Tetragonal NbNi9Al2 from first principles

The starting structure is Materials Project mp-1220476.

Method
VASP relaxed the atoms and the lattice in PBE, with PBE PAW potentials (Al, Ni_pv, Nb_pv), a 520 eV cutoff, Gaussian smearing of 0.1 eV and 7×7×3 k-points along the computed cell's own vectors. The spins are collinear and spin–orbit coupling is left out, so no moment has an orbital part. An atom's moment is the part within a sphere round it, so the atoms' moments needn't add up to the cell's. In a test, a search of spin orders like the one below ended with antiparallel spins for three in four known antiferromagnets, and with parallel ones for seven in eight ferromagnets.

Computing times, on virtual CPUs of a shared Intel Xeon server
Method | k-points | Work | Runs | Total CPU time
PBE (VASP) | 7×7×3 | 1 cell of 12 atoms, relaxed | 6 | 5.7 h
A total includes any relaxation, mostly from another method's geometry, and further runs for band edges, spin states, other properties or references, whose cells and meshes can differ.

The PBE formation energy is against the pure elements, each relaxed by the same method, and has no fitted corrections. In a test on known compounds, such values lay typically 0.05 eV per atom from measured enthalpies, and over 0.18 in one case of ten. It doesn't show whether the crystal is stable against other compounds.

Structure
The crystal is tetragonal, P4/mmm (No. 123), with a = 3.613 Å, c = 10.680 Å. These and the sites are of the conventional cell, and the computed one has 12 atoms.

Element | Site | Position | Spin moment in PBE (μB)
Al | 2g | 0, 0, 0.3395 | 0.00
Ni | 1c | 1/2, 1/2, 0 | 0.00
Ni | 2h | 1/2, 1/2, 0.3366 | 0.05
Ni | 4i | 0, 1/2, 0.1720 | 0.02
Ni | 2e | 0, 1/2, 1/2 | 0.05
Nb | 1a | 0, 0, 0 | −0.01

Results
Property | Method and value
Net spin moment of the 12-atom cell | PBE gives 0.23 μB
Formation energy | PBE gives −0.408 eV/atom
Volume | PBE gives 11.62 Å³ per atom

In PBE the state given has no atom with a moment of 0.1 μB or more, and no gap or one of under 0.1 eV. Its spins started with sizes of 1.5 μB on Ni. The crystal was first relaxed from a start with parallel spins, and two other patterns of signs were then tried at that geometry. The first state is the one given. The nearest other had no atom with a moment of 0.1 μB or more, with a net moment of 0.00 μB for this cell, and lay within 1 meV per atom of Ni of it, above or below. So small a difference leaves the true order open. The relaxation kept the symmetry of the atoms and their starting spins. Any distortions of under 0.02 Å were then averaged out.